Relaxed structures: Ti2GaC

In Ti2GaC, one Ti atom in 16 was replaced by Mo, Hf or W. All runs used one cell of 32 atoms, in which the atoms and the lattice relaxed.

Ti2GaC (P63/mmc), relaxed in HSE12:
{"group": "P6_3/mmc", "cell": {"a": 3.046, "c": 13.367}, "sites": [["C", "2a", 0, 0, 0], ["Ga", "2c", "1/3", "2/3", 0.25], ["Ti", "4f", "1/3", "2/3", 0.5845]]}

Mo substituting for Ti in Ti2GaC (P63/mmc), 1 in 16, relaxed in r2SCAN:
{"group": "P3m1", "cell": {"a": 6.134, "c": 13.3}, "sites": [["C", "1b", "1/3", "2/3", 0.5002], ["C", "1b", "1/3", "2/3", 0.9992], ["C", "3d", 0.3335, 0.1667, 0.9999], ["C", "3d", 0.3346, 0.1673, 0.4999], ["Ga", "1a", 0, 0, 0.2499], ["Ga", "1c", "2/3", "1/3", 0.7514], ["Ga", "3d", 0.0017, 0.5008, 0.2499], ["Ga", "3d", 0.1643, 0.3285, 0.7491], ["Mo", "1a", 0, 0, 0.5841], ["Ti", "1a", 0, 0, 0.9144], ["Ti", "1c", "2/3", "1/3", 0.0856], ["Ti", "1c", "2/3", "1/3", 0.4155], ["Ti", "3d", 0.0001, 0.5, 0.5873], ["Ti", "3d", 0.1665, 0.333, 0.4145], ["Ti", "3d", 0.1668, 0.3335, 0.0855], ["Ti", "3d", 0.5001, 0.0002, 0.9137]]}

Mo substituting for Ti in Ti2GaC (P63/mmc), 1 in 16, relaxed in PBEsol:
{"group": "P3m1", "cell": {"a": 6.089, "c": 13.233}, "sites": [["C", "1b", "1/3", "2/3", 0.5002], ["C", "1b", "1/3", "2/3", 0.9993], ["C", "3d", 0.3335, 0.1667, 0.9998], ["C", "3d", 0.3344, 0.1672, 0.5], ["Ga", "1a", 0, 0, 0.25], ["Ga", "1c", "2/3", "1/3", 0.7513], ["Ga", "3d", 0.0013, 0.5007, 0.2499], ["Ga", "3d", 0.1645, 0.329, 0.7493], ["Mo", "1a", 0, 0, 0.5842], ["Ti", "1a", 0, 0, 0.9143], ["Ti", "1c", "2/3", "1/3", 0.0854], ["Ti", "1c", "2/3", "1/3", 0.4156], ["Ti", "3d", 0.0003, 0.5001, 0.5872], ["Ti", "3d", 0.1666, 0.3331, 0.4145], ["Ti", "3d", 0.1667, 0.3334, 0.0854], ["Ti", "3d", 0.5, 0.0001, 0.9138]]}

Mo substituting for Ti in Ti2GaC (P63/mmc), 1 in 16, relaxed in r2SCAN+SOC:
{"group": "P3m1", "cell": {"a": 6.134, "c": 13.3}, "sites": [["C", "1b", "1/3", "2/3", 0.5003], ["C", "1b", "1/3", "2/3", 0.9992], ["C", "3d", 0.3335, 0.1667, 0.9999], ["C", "3d", 0.3346, 0.1673, 0.4999], ["Ga", "1a", 0, 0, 0.2499], ["Ga", "1c", "2/3", "1/3", 0.7514], ["Ga", "3d", 0.0017, 0.5009, 0.2499], ["Ga", "3d", 0.1643, 0.3285, 0.7491], ["Mo", "1a", 0, 0, 0.5842], ["Ti", "1a", 0, 0, 0.9144], ["Ti", "1c", "2/3", "1/3", 0.0856], ["Ti", "1c", "2/3", "1/3", 0.4155], ["Ti", "3d", 0.0001, 0.5, 0.5873], ["Ti", "3d", 0.1665, 0.333, 0.4145], ["Ti", "3d", 0.1668, 0.3335, 0.0855], ["Ti", "3d", 0.5001, 0.0002, 0.9137]]}

Mo substituting for Ti in Ti2GaC (P63/mmc), 1 in 16, relaxed in HSE06:
{"group": "P3m1", "cell": {"a": 6.102, "c": 13.314}, "sites": [["C", "1b", "1/3", "2/3", 0.5003], ["C", "1b", "1/3", "2/3", 0.9992], ["C", "3d", 0.3334, 0.1667, 0.9998], ["C", "3d", 0.335, 0.1675, 0.4999], ["Ga", "1a", 0, 0, 0.2499], ["Ga", "1c", "2/3", "1/3", 0.7516], ["Ga", "3d", 0.0017, 0.5009, 0.2499], ["Ga", "3d", 0.1652, 0.3305, 0.7489], ["Mo", "1a", 0, 0, 0.5837], ["Ti", "1a", 0, 0, 0.9149], ["Ti", "1c", "2/3", "1/3", 0.0847], ["Ti", "1c", "2/3", "1/3", 0.4164], ["Ti", "3d", 0.1662, 0.3323, 0.4155], ["Ti", "3d", 0.1668, 0.3335, 0.0846], ["Ti", "3d", 0.5001, 0.0002, 0.9144], ["Ti", "3d", 0.5002, 0.0004, 0.5866]]}

Mo substituting for Ti in Ti2GaC (P63/mmc), 1 in 16, relaxed in HSE12:
{"group": "P3m1", "cell": {"a": 6.09, "c": 13.294}, "sites": [["C", "1b", "1/3", "2/3", 0.5003], ["C", "1b", "1/3", "2/3", 0.9993], ["C", "3d", 0.3334, 0.1667, 0.9999], ["C", "3d", 0.3353, 0.1676, 0.4997], ["Ga", "1a", 0, 0, 0.2499], ["Ga", "1c", "2/3", "1/3", 0.7517], ["Ga", "3d", 0.0017, 0.5009, 0.2499], ["Ga", "3d", 0.1655, 0.3311, 0.7489], ["Mo", "1a", 0, 0, 0.5837], ["Ti", "1a", 0, 0, 0.915], ["Ti", "1c", "2/3", "1/3", 0.0848], ["Ti", "1c", "2/3", "1/3", 0.4163], ["Ti", "3d", 0.1661, 0.3321, 0.4155], ["Ti", "3d", 0.1668, 0.3335, 0.0847], ["Ti", "3d", 0.5001, 0.0002, 0.9145], ["Ti", "3d", 0.5003, 0.0006, 0.5865]]}

Hf substituting for Ti in Ti2GaC (P63/mmc), 1 in 16, relaxed in r2SCAN:
{"group": "P3m1", "cell": {"a": 6.167, "c": 13.389}, "sites": [["C", "1b", "1/3", "2/3", 0.0014], ["C", "1b", "1/3", "2/3", 0.4983], ["C", "3d", 0.3325, 0.1663, 0.0001], ["C", "3d", 0.3373, 0.1686, 0.4976], ["Ga", "1a", 0, 0, 0.2496], ["Ga", "1c", "2/3", "1/3", 0.7491], ["Ga", "3d", 0.0013, 0.5006, 0.2492], ["Ga", "3d", 0.1781, 0.3562, 0.753], ["Hf", "1a", 0, 0, 0.5937], ["Ti", "1a", 0, 0, 0.9138], ["Ti", "1c", "2/3", "1/3", 0.0858], ["Ti", "1c", "2/3", "1/3", 0.4124], ["Ti", "3d", 0.0005, 0.5003, 0.5836], ["Ti", "3d", 0.1663, 0.3327, 0.0855], ["Ti", "3d", 0.1669, 0.3338, 0.4134], ["Ti", "3d", 0.5001, 0.0001, 0.9162]]}

Hf substituting for Ti in Ti2GaC (P63/mmc), 1 in 16, relaxed in PBEsol:
{"group": "P3m1", "cell": {"a": 6.119, "c": 13.331}, "sites": [["C", "1b", "1/3", "2/3", 0.0013], ["C", "1b", "1/3", "2/3", 0.4984], ["C", "3d", 0.3326, 0.1663, 0.0003], ["C", "3d", 0.3375, 0.1688, 0.4973], ["Ga", "1a", 0, 0, 0.2496], ["Ga", "1c", "2/3", "1/3", 0.7491], ["Ga", "3d", 0.0014, 0.5007, 0.2492], ["Ga", "3d", 0.1768, 0.3537, 0.7531], ["Hf", "1a", 0, 0, 0.5933], ["Ti", "1a", 0, 0, 0.9142], ["Ti", "1c", "2/3", "1/3", 0.0857], ["Ti", "1c", "2/3", "1/3", 0.4123], ["Ti", "3d", 0.0003, 0.5002, 0.5835], ["Ti", "3d", 0.1664, 0.3328, 0.0854], ["Ti", "3d", 0.1669, 0.3339, 0.4134], ["Ti", "3d", 0.5001, 0.0003, 0.9164]]}

Hf substituting for Ti in Ti2GaC (P63/mmc), 1 in 16, relaxed in r2SCAN+SOC:
{"group": "P3m1", "cell": {"a": 6.167, "c": 13.387}, "sites": [["C", "1b", "1/3", "2/3", 0.0014], ["C", "1b", "1/3", "2/3", 0.4983], ["C", "3d", 0.3325, 0.1663, 0.0002], ["C", "3d", 0.3372, 0.1686, 0.4976], ["Ga", "1a", 0, 0, 0.2496], ["Ga", "1c", "2/3", "1/3", 0.7491], ["Ga", "3d", 0.0012, 0.5006, 0.2492], ["Ga", "3d", 0.178, 0.3559, 0.7529], ["Hf", "1a", 0, 0, 0.5937], ["Ti", "1a", 0, 0, 0.9138], ["Ti", "1c", "2/3", "1/3", 0.0858], ["Ti", "1c", "2/3", "1/3", 0.4124], ["Ti", "3d", 0.0005, 0.5003, 0.5836], ["Ti", "3d", 0.1663, 0.3327, 0.0856], ["Ti", "3d", 0.1669, 0.3338, 0.4134], ["Ti", "3d", 0.5001, 0.0001, 0.9162]]}

Hf substituting for Ti in Ti2GaC (P63/mmc), 1 in 16, relaxed in HSE06:
{"group": "P3m1", "cell": {"a": 6.136, "c": 13.425}, "sites": [["C", "1b", "1/3", "2/3", 0.0014], ["C", "1b", "1/3", "2/3", 0.4983], ["C", "3d", 0.3327, 0.1663, 0.0005], ["C", "3d", 0.3385, 0.1693, 0.4969], ["Ga", "1a", 0, 0, 0.2497], ["Ga", "1c", "2/3", "1/3", 0.7491], ["Ga", "3d", 0.0018, 0.5009, 0.2491], ["Ga", "3d", 0.1763, 0.3526, 0.7533], ["Hf", "1a", 0, 0, 0.5924], ["Ti", "1a", 0, 0, 0.9156], ["Ti", "1c", "2/3", "1/3", 0.085], ["Ti", "1c", "2/3", "1/3", 0.4129], ["Ti", "3d", 0.0003, 0.5002, 0.5825], ["Ti", "3d", 0.1664, 0.3328, 0.0848], ["Ti", "3d", 0.1669, 0.3339, 0.4142], ["Ti", "3d", 0.5001, 0.0001, 0.9173]]}

Hf substituting for Ti in Ti2GaC (P63/mmc), 1 in 16, relaxed in HSE12:
{"group": "P3m1", "cell": {"a": 6.124, "c": 13.412}, "sites": [["C", "1b", "1/3", "2/3", 0.0012], ["C", "1b", "1/3", "2/3", 0.4986], ["C", "3d", 0.3327, 0.1663, 0.0003], ["C", "3d", 0.3387, 0.1694, 0.497], ["Ga", "1a", 0, 0, 0.2497], ["Ga", "1c", "2/3", "1/3", 0.7491], ["Ga", "3d", 0.0021, 0.501, 0.2491], ["Ga", "3d", 0.1766, 0.3532, 0.7533], ["Hf", "1a", 0, 0, 0.5927], ["Ti", "1a", 0, 0, 0.9154], ["Ti", "1c", "2/3", "1/3", 0.0848], ["Ti", "1c", "2/3", "1/3", 0.413], ["Ti", "3d", 0.0003, 0.5002, 0.5826], ["Ti", "3d", 0.1664, 0.3328, 0.0846], ["Ti", "3d", 0.1669, 0.3339, 0.4145], ["Ti", "3d", 0.5001, 0.0002, 0.9172]]}

W substituting for Ti in Ti2GaC (P63/mmc), 1 in 16, relaxed in r2SCAN:
{"group": "P3m1", "cell": {"a": 6.134, "c": 13.292}, "sites": [["C", "1b", "1/3", "2/3", 0.5001], ["C", "1b", "1/3", "2/3", 0.999], ["C", "3d", 0.3331, 0.1665, 0.5004], ["C", "3d", 0.3336, 0.1668, 0.9998], ["Ga", "1a", 0, 0, 0.2499], ["Ga", "1c", "2/3", "1/3", 0.7513], ["Ga", "3d", 0.0004, 0.5002, 0.25], ["Ga", "3d", 0.1634, 0.3268, 0.7492], ["Ti", "1a", 0, 0, 0.9146], ["Ti", "1c", "2/3", "1/3", 0.0853], ["Ti", "1c", "2/3", "1/3", 0.4163], ["Ti", "3d", 0.0008, 0.5004, 0.5876], ["Ti", "3d", 0.1668, 0.3336, 0.0855], ["Ti", "3d", 0.1669, 0.3338, 0.4141], ["Ti", "3d", 0.5001, 0.0002, 0.9134], ["W", "1a", 0, 0, 0.5839]]}

W substituting for Ti in Ti2GaC (P63/mmc), 1 in 16, relaxed in PBEsol:
{"group": "P3m1", "cell": {"a": 6.089, "c": 13.227}, "sites": [["C", "1b", "1/3", "2/3", 0.5], ["C", "1b", "1/3", "2/3", 0.9992], ["C", "3d", 0.3334, 0.1667, 0.5003], ["C", "3d", 0.3335, 0.1667, 0.9997], ["Ga", "1a", 0, 0, 0.2499], ["Ga", "1c", "2/3", "1/3", 0.7512], ["Ga", "3d", 0.0005, 0.5002, 0.2499], ["Ga", "3d", 0.1641, 0.3281, 0.7494], ["Ti", "1a", 0, 0, 0.9144], ["Ti", "1c", "2/3", "1/3", 0.0852], ["Ti", "1c", "2/3", "1/3", 0.4162], ["Ti", "3d", 0.0008, 0.5004, 0.5874], ["Ti", "3d", 0.1668, 0.3335, 0.0853], ["Ti", "3d", 0.1669, 0.3338, 0.4142], ["Ti", "3d", 0.5, 0.0001, 0.9136], ["W", "1a", 0, 0, 0.5841]]}

W substituting for Ti in Ti2GaC (P63/mmc), 1 in 16, relaxed in r2SCAN+SOC:
{"group": "P3m1", "cell": {"a": 6.134, "c": 13.292}, "sites": [["C", "1b", "1/3", "2/3", 0.5001], ["C", "1b", "1/3", "2/3", 0.999], ["C", "3d", 0.333, 0.1665, 0.5004], ["C", "3d", 0.3336, 0.1668, 0.9998], ["Ga", "1a", 0, 0, 0.2499], ["Ga", "1c", "2/3", "1/3", 0.7513], ["Ga", "3d", 0.0003, 0.5002, 0.25], ["Ga", "3d", 0.1634, 0.3268, 0.7492], ["Ti", "1a", 0, 0, 0.9146], ["Ti", "1c", "2/3", "1/3", 0.0853], ["Ti", "1c", "2/3", "1/3", 0.4163], ["Ti", "3d", 0.0008, 0.5004, 0.5876], ["Ti", "3d", 0.1668, 0.3337, 0.0855], ["Ti", "3d", 0.1669, 0.3338, 0.4141], ["Ti", "3d", 0.5001, 0.0002, 0.9134], ["W", "1a", 0, 0, 0.5839]]}

W substituting for Ti in Ti2GaC (P63/mmc), 1 in 16, relaxed in HSE06:
{"group": "P3m1", "cell": {"a": 6.103, "c": 13.309}, "sites": [["C", "1b", "1/3", "2/3", 0.5001], ["C", "1b", "1/3", "2/3", 0.9991], ["C", "3d", 0.3335, 0.1667, 0.9997], ["C", "3d", 0.3339, 0.167, 0.5003], ["Ga", "1a", 0, 0, 0.2498], ["Ga", "1c", "2/3", "1/3", 0.7515], ["Ga", "3d", 0.0009, 0.5004, 0.2499], ["Ga", "3d", 0.1649, 0.3298, 0.7492], ["Ti", "1a", 0, 0, 0.915], ["Ti", "1c", "2/3", "1/3", 0.0845], ["Ti", "1c", "2/3", "1/3", 0.4169], ["Ti", "3d", 0.0002, 0.5001, 0.5867], ["Ti", "3d", 0.1666, 0.3331, 0.4152], ["Ti", "3d", 0.1668, 0.3336, 0.0846], ["Ti", "3d", 0.5001, 0.0002, 0.9142], ["W", "1a", 0, 0, 0.5838]]}

W substituting for Ti in Ti2GaC (P63/mmc), 1 in 16, relaxed in HSE12:
{"group": "P3m1", "cell": {"a": 6.091, "c": 13.289}, "sites": [["C", "1b", "1/3", "2/3", 0.5], ["C", "1b", "1/3", "2/3", 0.9992], ["C", "3d", 0.3334, 0.1667, 0.9998], ["C", "3d", 0.3341, 0.1671, 0.5], ["Ga", "1a", 0, 0, 0.2498], ["Ga", "1c", "2/3", "1/3", 0.7515], ["Ga", "3d", 0.0009, 0.5005, 0.2499], ["Ga", "3d", 0.1653, 0.3305, 0.7492], ["Ti", "1a", 0, 0, 0.9151], ["Ti", "1c", "2/3", "1/3", 0.0847], ["Ti", "1c", "2/3", "1/3", 0.4168], ["Ti", "3d", 0.1665, 0.3329, 0.4151], ["Ti", "3d", 0.1668, 0.3336, 0.0847], ["Ti", "3d", 0.5, 0, 0.5866], ["Ti", "3d", 0.5001, 0.0002, 0.9144], ["W", "1a", 0, 0, 0.5839]]}
